Relaxed structures: TaPO5

Biaxial strain was applied to TaPO5 in the (100) plane. Positive strain is tensile. Indices refer to the conventional cell of the ordered crystal (C2/c). The atoms and the rest of the lattice relaxed, so that the only stress is the imposed one.

TaPO5 (C2/c), -1.2% biaxial strain in the (100) plane, relaxed in r2SCAN (VASP):
{"group": "C2/c", "cell": {"a": 7.459, "b": 7.289, "c": 7.334, "beta": 119.47}, "sites": [["O", "4e", 0, 0.0757, 0.75], ["O", "8f", 0.0033, 0.2609, 0.422], ["O", "8f", 0.1915, 0.4972, 0.8442], ["P", "4e", 0, 0.3834, 0.25], ["Ta", "4a", 0, 0, 0]]}

TaPO5 (C2/c), -1.2% biaxial strain in the (100) plane, relaxed in PBEsol (VASP):
{"group": "C2/c", "cell": {"a": 7.438, "b": 7.422, "c": 7.342, "beta": 119.17}, "sites": [["O", "4e", 0, 0.0737, 0.25], ["O", "8f", 0.0027, 0.2563, 0.58], ["O", "8f", 0.1921, 0.4962, 0.8482], ["P", "4e", 0, 0.3772, 0.75], ["Ta", "4a", 0, 0, 0]]}

TaPO5 (C2/c), -2.4% biaxial strain in the (100) plane, relaxed in r2SCAN (VASP):
{"group": "C2/c", "cell": {"a": 7.464, "b": 7.201, "c": 7.245, "beta": 119.35}, "sites": [["O", "4e", 0, 0.0805, 0.75], ["O", "8f", 0.0074, 0.264, 0.4253], ["O", "8f", 0.1917, 0.4916, 0.842], ["P", "4e", 0, 0.3886, 0.25], ["Ta", "4a", 0, 0, 0]]}

TaPO5 (C2/c), -2.4% biaxial strain in the (100) plane, relaxed in PBEsol (VASP):
{"group": "C2/c", "cell": {"a": 7.447, "b": 7.332, "c": 7.253, "beta": 119.09}, "sites": [["O", "4e", 0, 0.0787, 0.25], ["O", "8f", 0.0021, 0.2595, 0.9237], ["O", "8f", 0.1923, 0.4979, 0.3456], ["P", "4e", 0, 0.3826, 0.75], ["Ta", "4a", 0, 0, 0]]}

TaPO5 (C2/c), -3.6% biaxial strain in the (100) plane, relaxed in r2SCAN (VASP):
{"group": "C2/c", "cell": {"a": 7.465, "b": 7.112, "c": 7.156, "beta": 119.17}, "sites": [["O", "4e", 0, 0.0857, 0.75], ["O", "8f", 0.0111, 0.2671, 0.4284], ["O", "8f", 0.192, 0.4861, 0.8401], ["P", "4e", 0, 0.3939, 0.25], ["Ta", "4a", 0, 0, 0]]}

TaPO5 (C2/c), -3.6% biaxial strain in the (100) plane, relaxed in PBEsol (VASP):
{"group": "C2/c", "cell": {"a": 7.454, "b": 7.242, "c": 7.164, "beta": 118.99}, "sites": [["O", "4e", 0, 0.0841, 0.75], ["O", "8f", 0.0068, 0.2628, 0.4274], ["O", "8f", 0.1925, 0.4919, 0.8429], ["P", "4e", 0, 0.388, 0.25], ["Ta", "4a", 0, 0, 0]]}

TaPO5 (C2/c), -3.6% biaxial strain in the (100) plane, other dimensions held, relaxed in r2SCAN (VASP):
{"group": "C2/c", "cell": {"a": 7.387, "b": 7.112, "c": 7.155, "beta": 118.69}, "sites": [["O", "4e", 0, 0.086, 0.25], ["O", "8f", 0.0104, 0.2673, 0.928], ["O", "8f", 0.1919, 0.4851, 0.3402], ["P", "4e", 0, 0.3936, 0.75], ["Ta", "4a", 0, 0, 0]]}

TaPO5 (C2/c), -3.6% biaxial strain in the (100) plane, other dimensions held, relaxed in PBEsol (VASP):
{"group": "C2/c", "cell": {"a": 7.36, "b": 7.242, "c": 7.163, "beta": 118.33}, "sites": [["O", "4e", 0, 0.0843, 0.25], ["O", "8f", 0.0051, 0.2629, 0.9266], ["O", "8f", 0.1923, 0.4911, 0.3437], ["P", "4e", 0, 0.3876, 0.75], ["Ta", "4a", 0, 0, 0]]}
